Relaxed structures: RbScTl2Cl6

In RbScTl2Cl6, one Tl atom in 6 (site 1 of 2) was replaced by Co, Ni or Pb. All runs used one cell of 30 atoms, in which the atoms and the lattice relaxed.

RbScTl2Cl6 (R3), relaxed in r2SCAN (VASP):
{"group": "R3", "cell": {"a": 7.793, "c": 18.396}, "sites": [["Cl", "9b", 0.0239, 0.757, 0.5899], ["Cl", "9b", 0.093, 0.3765, 0.0997], ["Rb", "3a", 0, 0, 0.9979], ["Sc", "3a", 0, 0, 0.506], ["Tl", "3a", 0, 0, 0.2191], ["Tl", "3a", 0, 0, 0.727]]}

Co substituting for Tl (site 1 of 2) in RbScTl2Cl6 (R3), 1 in 6, spin-polarized, relaxed in r2SCAN (VASP):
30
Lattice="-3.6525 6.3264 0 7.3051 0 0 0 0 -19.9392" pbc="T T T"
Cl 0.567 2.262 -18.255
Cl -1.977 4.704 -18.255
Cl 1.41 5.687 -18.255
Tl 3.653 2.109 -17.531
Sc 0 4.218 -16.787
Cl -1.291 2.62 -15.362
Cl 2.029 3.898 -15.362
Cl -0.738 6.135 -15.362
Tl 0 0 -13.939
Rb 3.653 2.109 -13.336
Cl 5.402 0.616 -11.246
Cl 1.485 1.34 -11.246
Cl 4.07 4.37 -11.246
Tl 0 4.218 -10.634
Sc 0 0 -9.718
Tl 3.653 2.109 -8.468
Cl -0.403 2.06 -8.408
Cl 2.07 4.947 -8.408
Cl -1.667 5.645 -8.408
Rb 0 4.218 -5.721
Cl 5.171 0.755 -5.441
Cl 1.722 1.471 -5.441
Cl 4.066 4.1 -5.441
Co 0 0 -5.019
Sc 3.653 2.109 -3.876
Cl 2.815 0.208 -2.542
Cl 5.717 2.334 -2.542
Cl 2.425 3.784 -2.542
Rb 0 0 -0.732
Tl 0 4.218 -0.718

Co substituting for Tl (site 1 of 2) in RbScTl2Cl6 (R3), 1 in 6, spin-polarized, relaxed in PBEsol (VASP):
30
Lattice="-3.6019 6.2386 0 7.2038 0 0 0 0 -19.7902" pbc="T T T"
Cl 0.621 2.248 -18.145
Cl -1.966 4.577 -18.145
Cl 1.345 5.652 -18.145
Tl 3.602 2.08 -17.32
Sc 0 4.159 -16.676
Cl -1.213 2.52 -15.257
Cl 2.026 3.928 -15.257
Cl -0.813 6.029 -15.257
Tl 0 0 -13.752
Rb 3.602 2.08 -13.265
Cl 5.305 0.585 -11.159
Cl 1.456 1.352 -11.159
Cl 4.045 4.302 -11.159
Tl 0 4.159 -10.517
Sc 0 0 -9.636
Tl 3.602 2.08 -8.48
Cl -0.43 2.038 -8.345
Cl 2.052 4.847 -8.345
Cl -1.622 5.592 -8.345
Rb 0 4.159 -5.637
Cl 5.137 0.753 -5.412
Cl 1.686 1.413 -5.412
Cl 3.983 4.072 -5.412
Co 0 0 -4.931
Sc 3.602 2.08 -3.855
Cl 2.764 0.193 -2.536
Cl 5.655 2.298 -2.536
Cl 2.387 3.748 -2.536
Rb 0 0 -0.729
Tl 0 4.159 -0.715

Ni substituting for Tl (site 1 of 2) in RbScTl2Cl6 (R3), 1 in 6, spin-polarized, relaxed in r2SCAN (VASP):
30
Lattice="-3.6441 6.3118 0 7.2882 0 0 0 0 -19.9775" pbc="T T T"
Cl 0.553 2.244 -18.278
Cl -1.977 4.711 -18.278
Cl 1.424 5.669 -18.278
Tl 3.644 2.104 -17.563
Sc 0 4.208 -16.814
Cl -1.292 2.613 -15.386
Cl 2.027 3.886 -15.386
Cl -0.735 6.124 -15.386
Tl 0 0 -13.96
Rb 3.644 2.104 -13.353
Cl 5.389 0.627 -11.252
Cl 1.492 1.331 -11.252
Cl 4.051 4.354 -11.252
Tl 0 4.208 -10.64
Sc 0 0 -9.725
Tl 3.644 2.104 -8.486
Cl -0.389 2.059 -8.41
Cl 2.056 4.945 -8.41
Cl -1.666 5.619 -8.41
Rb 0 4.208 -5.645
Cl 5.184 0.774 -5.461
Cl 1.723 1.435 -5.461
Cl 4.026 4.102 -5.461
Ni 0 0 -5.224
Sc 3.644 2.104 -3.883
Cl 2.867 0.181 -2.557
Cl 5.697 2.392 -2.557
Cl 2.368 3.738 -2.557
Rb 0 0 -0.792
Tl 0 4.208 -0.681

Ni substituting for Tl (site 1 of 2) in RbScTl2Cl6 (R3), 1 in 6, spin-polarized, relaxed in PBEsol (VASP):
30
Lattice="-3.5999 6.2352 0 7.1997 0 0 0 0 -19.8018" pbc="T T T"
Cl 0.606 2.234 -18.139
Cl -1.969 4.593 -18.139
Cl 1.362 5.644 -18.139
Tl 3.6 2.078 -17.325
Sc 0 4.157 -16.673
Cl -1.219 2.523 -15.255
Cl 2.024 3.918 -15.255
Cl -0.805 6.029 -15.255
Tl 0 0 -13.744
Rb 3.6 2.078 -13.261
Cl 5.303 0.588 -11.156
Cl 1.457 1.349 -11.156
Cl 4.039 4.299 -11.156
Tl 0 4.157 -10.51
Sc 0 0 -9.633
Tl 3.6 2.078 -8.461
Cl -0.42 2.038 -8.338
Cl 2.045 4.852 -8.338
Cl -1.625 5.58 -8.338
Rb 0 4.157 -5.546
Cl 5.143 0.783 -5.429
Cl 1.706 1.39 -5.429
Cl 3.95 4.062 -5.429
Ni 0 0 -5.206
Sc 3.6 2.078 -3.842
Cl 2.841 0.166 -2.541
Cl 5.636 2.377 -2.541
Cl 2.323 3.692 -2.541
Rb 0 0 -0.811
Tl 0 4.157 -0.657
